Relaxed structures: BeZnSe2

In BeZnSe2, a fraction x of the Se atoms was replaced by S. Every composition used one cell of 8 atoms with 4 of these sites, and the atoms and the lattice relaxed.

Be2Zn2Se3S (Cm), relaxed in PBEsol:
{"group": "Cm", "cell": {"a": 12.452, "b": 3.732, "c": 6.529, "beta": 99.76}, "sites": [["Be", "2a", 0.2449, 0.5, 0.236], ["Be", "2a", 0.4913, 0, 0.4839], ["S", "2a", 0.196, 0, 0.0768], ["Se", "2a", 0.172, 0.5, 0.528], ["Se", "2a", 0.4268, 0.5, 0.316], ["Se", "2a", 0.4395, 0, 0.7891], ["Zn", "2a", 0.0073, 0, 0.0031], ["Zn", "2a", 0.2424, 0, 0.7459]]}

Be2Zn2SeS3 (Cm), relaxed in r2SCAN:
{"group": "Cm", "cell": {"a": 12.171, "b": 3.667, "c": 6.385, "beta": 99.4}, "sites": [["Be", "2a", 0.2414, 0.5, 0.2461], ["Be", "2a", 0.497, 0, 0.4959], ["S", "2a", 0.1733, 0.5, 0.5324], ["S", "2a", 0.1942, 0, 0.0735], ["S", "2a", 0.4393, 0, 0.7857], ["Se", "2a", 0.4282, 0.5, 0.32], ["Zn", "2a", 0.0014, 0, 0.9902], ["Zn", "2a", 0.2454, 0, 0.7349]]}

Be2Zn2SeS3 (Cm), relaxed in PBEsol:
{"group": "Cm", "cell": {"a": 12.095, "b": 3.644, "c": 6.343, "beta": 99.42}, "sites": [["Be", "2a", 0.2412, 0.5, 0.2457], ["Be", "2a", 0.4971, 0, 0.4957], ["S", "2a", 0.1731, 0.5, 0.5321], ["S", "2a", 0.1945, 0, 0.0739], ["S", "2a", 0.4393, 0, 0.7856], ["Se", "2a", 0.428, 0.5, 0.3206], ["Zn", "2a", 0.0015, 0, 0.9904], ["Zn", "2a", 0.2454, 0, 0.7348]]}
